Relaxed structures: ZrCuGe

In ZrCuGe, one Cu atom in 8 was replaced by Ni, Ag or Pt. All runs used one cell of 24 atoms, in which the atoms and the lattice relaxed.

ZrCuGe (P4/nmm), relaxed in r2SCAN+rVV10:
{"group": "P4/nmm", "origin": 2, "cell": {"a": 3.801, "c": 6.698}, "sites": [["Cu", "2a", 0.25, 0.75, 0], ["Ge", "2c", 0.25, 0.25, 0.7614], ["Zr", "2c", 0.25, 0.25, 0.3449]]}

ZrCuGe (P4/nmm), relaxed in HSE06:
{"group": "P4/nmm", "origin": 2, "cell": {"a": 3.808, "c": 6.763}, "sites": [["Cu", "2a", 0.25, 0.75, 0], ["Ge", "2c", 0.25, 0.25, 0.7586], ["Zr", "2c", 0.25, 0.25, 0.347]]}

Ni substituting for Cu in ZrCuGe (P4/nmm), 1 in 8, relaxed in r2SCAN:
{"group": "I-4m2", "cell": {"a": 7.649, "c": 13.302}, "sites": [["Cu", "2b", 0, 0, 0.5], ["Cu", "4f", 0, 0.5, 0.5001], ["Cu", "8g", 0.2496, 0.2496, 0.5], ["Ge", "8i", 0, 0.2486, 0.1177], ["Ge", "8i", 0, 0.2496, 0.621], ["Ni", "2a", 0, 0, 0], ["Zr", "8i", 0, 0.2474, 0.8316], ["Zr", "8i", 0, 0.251, 0.3279]]}

Ni substituting for Cu in ZrCuGe (P4/nmm), 1 in 8, relaxed in PBEsol:
{"group": "I-4m2", "cell": {"a": 7.593, "c": 13.202}, "sites": [["Cu", "2b", 0, 0, 0.5], ["Cu", "4f", 0, 0.5, 0.5], ["Cu", "8g", 0.2498, 0.2498, 0.5], ["Ge", "8i", 0, 0.2485, 0.1183], ["Ge", "8i", 0, 0.2496, 0.6213], ["Ni", "2a", 0, 0, 0], ["Zr", "8i", 0, 0.2478, 0.8312], ["Zr", "8i", 0, 0.251, 0.328]]}

Ni substituting for Cu in ZrCuGe (P4/nmm), 1 in 8, relaxed in r2SCAN+rVV10:
{"group": "I-4m2", "cell": {"a": 7.624, "c": 13.263}, "sites": [["Cu", "2b", 0, 0, 0.5], ["Cu", "4f", 0, 0.5, 0.5001], ["Cu", "8g", 0.2496, 0.2496, 0.5], ["Ge", "8i", 0, 0.2485, 0.1176], ["Ge", "8i", 0, 0.2496, 0.6208], ["Ni", "2a", 0, 0, 0], ["Zr", "8i", 0, 0.2476, 0.8314], ["Zr", "8i", 0, 0.251, 0.3279]]}

Ni substituting for Cu in ZrCuGe (P4/nmm), 1 in 8, relaxed in HSE06:
{"group": "I-4m2", "cell": {"a": 7.645, "c": 13.35}, "sites": [["Cu", "2b", 0, 0, 0.5], ["Cu", "4f", 0, 0.5, 0.5003], ["Cu", "8g", 0.2488, 0.2488, 0.5], ["Ge", "8i", 0, 0.2481, 0.1183], ["Ge", "8i", 0, 0.2492, 0.6227], ["Ni", "2a", 0, 0, 0], ["Zr", "8i", 0, 0.247, 0.8316], ["Zr", "8i", 0, 0.2515, 0.3268]]}

Ag substituting for Cu in ZrCuGe (P4/nmm), 1 in 8, relaxed in r2SCAN:
{"group": "I-4m2", "cell": {"a": 7.647, "c": 13.586}, "sites": [["Ag", "2a", 0, 0, 0], ["Cu", "2b", 0, 0, 0.5], ["Cu", "4f", 0, 0.5, 0.0005], ["Cu", "8g", 0.2474, 0.2474, 0.5], ["Ge", "8i", 0, 0.2516, 0.6188], ["Ge", "8i", 0, 0.2563, 0.1241], ["Zr", "8i", 0, 0.2472, 0.328], ["Zr", "8i", 0, 0.2508, 0.8251]]}

Ag substituting for Cu in ZrCuGe (P4/nmm), 1 in 8, relaxed in PBEsol:
{"group": "I-4m2", "cell": {"a": 7.592, "c": 13.469}, "sites": [["Ag", "2a", 0, 0, 0], ["Cu", "2b", 0, 0, 0.5], ["Cu", "4f", 0, 0.5, 0.0005], ["Cu", "8g", 0.2475, 0.2475, 0.5], ["Ge", "8i", 0, 0.2515, 0.6193], ["Ge", "8i", 0, 0.2562, 0.1243], ["Zr", "8i", 0, 0.2472, 0.328], ["Zr", "8i", 0, 0.2508, 0.8253]]}

Ag substituting for Cu in ZrCuGe (P4/nmm), 1 in 8, relaxed in r2SCAN+rVV10:
{"group": "I-4m2", "cell": {"a": 7.624, "c": 13.54}, "sites": [["Ag", "2a", 0, 0, 0], ["Cu", "2b", 0, 0, 0.5], ["Cu", "4f", 0, 0.5, 0.0005], ["Cu", "8g", 0.2475, 0.2475, 0.5], ["Ge", "8i", 0, 0.2516, 0.6186], ["Ge", "8i", 0, 0.2563, 0.124], ["Zr", "8i", 0, 0.2472, 0.328], ["Zr", "8i", 0, 0.2508, 0.8252]]}

Ag substituting for Cu in ZrCuGe (P4/nmm), 1 in 8, relaxed in HSE06:
{"group": "I-4m2", "cell": {"a": 7.636, "c": 13.673}, "sites": [["Ag", "2a", 0, 0, 0], ["Cu", "2b", 0, 0, 0.5], ["Cu", "4f", 0, 0.5, 0.0005], ["Cu", "8g", 0.2473, 0.2473, 0.5], ["Ge", "8i", 0, 0.2514, 0.6203], ["Ge", "8i", 0, 0.2557, 0.1249], ["Zr", "8i", 0, 0.2475, 0.3267], ["Zr", "8i", 0, 0.2506, 0.8243]]}

Pt substituting for Cu in ZrCuGe (P4/nmm), 1 in 8, relaxed in r2SCAN:
{"group": "I-4m2", "cell": {"a": 7.677, "c": 13.416}, "sites": [["Cu", "2b", 0, 0, 0.5], ["Cu", "4f", 0, 0.5, 0.0009], ["Cu", "8g", 0.2485, 0.2485, 0.5], ["Ge", "8i", 0, 0.2519, 0.6199], ["Ge", "8i", 0, 0.2561, 0.123], ["Pt", "2a", 0, 0, 0], ["Zr", "8i", 0, 0.2472, 0.3287], ["Zr", "8i", 0, 0.2473, 0.83]]}

Pt substituting for Cu in ZrCuGe (P4/nmm), 1 in 8, relaxed in PBEsol:
{"group": "I-4m2", "cell": {"a": 7.62, "c": 13.313}, "sites": [["Cu", "2b", 0, 0, 0.5], ["Cu", "4f", 0, 0.5, 0.0009], ["Cu", "8g", 0.2489, 0.2489, 0.5], ["Ge", "8i", 0, 0.2518, 0.6201], ["Ge", "8i", 0, 0.2561, 0.1235], ["Pt", "2a", 0, 0, 0], ["Zr", "8i", 0, 0.2471, 0.3288], ["Zr", "8i", 0, 0.2477, 0.8296]]}

Pt substituting for Cu in ZrCuGe (P4/nmm), 1 in 8, relaxed in r2SCAN+rVV10:
{"group": "I-4m2", "cell": {"a": 7.651, "c": 13.378}, "sites": [["Cu", "2b", 0, 0, 0.5], ["Cu", "4f", 0, 0.5, 0.0009], ["Cu", "8g", 0.2486, 0.2486, 0.5], ["Ge", "8i", 0, 0.2519, 0.6197], ["Ge", "8i", 0, 0.2561, 0.1229], ["Pt", "2a", 0, 0, 0], ["Zr", "8i", 0, 0.2471, 0.3287], ["Zr", "8i", 0, 0.2475, 0.8298]]}

Pt substituting for Cu in ZrCuGe (P4/nmm), 1 in 8, relaxed in HSE06:
{"group": "I-4m2", "cell": {"a": 7.667, "c": 13.479}, "sites": [["Cu", "2b", 0, 0, 0.5], ["Cu", "4f", 0, 0.5, 0.0006], ["Cu", "8g", 0.248, 0.248, 0.5], ["Ge", "8i", 0, 0.2514, 0.6216], ["Ge", "8i", 0, 0.2554, 0.1231], ["Pt", "2a", 0, 0, 0], ["Zr", "8i", 0, 0.2466, 0.8298], ["Zr", "8i", 0, 0.2477, 0.3272]]}
